Relaxed structures: Si3Ge3N8

Shear strain was applied to Si3Ge3N8 between [100] and [010]. The strain is the decrease of the right angle between them, in hundredths of a radian. Indices refer to the conventional cell of the ordered crystal (Pm). On the hexagonal axes of the simpler crystal in which Ge and Si aren't told apart, [010] is of the type <0001> and [100] is of the type <11-20>. Only the atoms relaxed in the strained cells.

Si3Ge3N8 (Pm), +1.5% shear strain between [100] and [010], relaxed in PBE (VASP):
14
Lattice="-7.8665 -0.059 0 3.9514 0.0296 6.8574 0.0226 3.0143 0" pbc="T T T"
N -5.329 2.204 0.196
Ge -5.344 0.696 1.222
Si -2.251 0.746 1.63
N -1.405 2.249 2.081
N -3.856 0.729 2.324
N 0.992 0.743 2.289
Si 0.219 2.254 2.775
Si -4.149 0.732 4.036
N -4.932 2.244 4.499
N 0.038 2.26 4.509
N -2.593 0.734 4.791
Ge -1.653 2.236 5.233
Ge 1.482 2.289 5.677
N 1.535 0.78 6.74

Si3Ge3N8 (Pm), +3% shear strain between [100] and [010], relaxed in PBE (VASP):
14
Lattice="-7.8665 -0.118 0 3.9514 0.0593 6.8574 0.0452 3.0143 0" pbc="T T T"
N -5.314 2.147 0.195
Ge -5.339 0.639 1.222
Si -2.246 0.737 1.631
N -1.388 2.236 2.082
N -3.852 0.704 2.324
N 0.997 0.732 2.289
Si 0.235 2.247 2.775
Si -4.143 0.711 4.036
N -4.914 2.227 4.499
N 0.056 2.259 4.509
N -2.587 0.716 4.789
Ge -1.635 2.211 5.232
Ge 1.5 2.316 5.677
N 1.542 0.807 6.741

Si3Ge3N8 (Pm), +4.5% shear strain between [100] and [010], relaxed in PBE (VASP):
14
Lattice="-7.8665 -0.177 0 3.9514 0.0889 6.8574 0.0678 3.0143 0" pbc="T T T"
N -5.302 2.09 0.194
Ge -5.335 0.582 1.221
Si -2.242 0.729 1.632
N -1.373 2.224 2.083
N -3.848 0.679 2.323
N 1.001 0.721 2.289
Si 0.252 2.24 2.776
Si -4.137 0.69 4.036
N -4.896 2.21 4.501
N 0.075 2.258 4.51
N -2.579 0.697 4.786
Ge -1.617 2.186 5.231
Ge 1.518 2.344 5.678
N 1.55 0.833 6.742
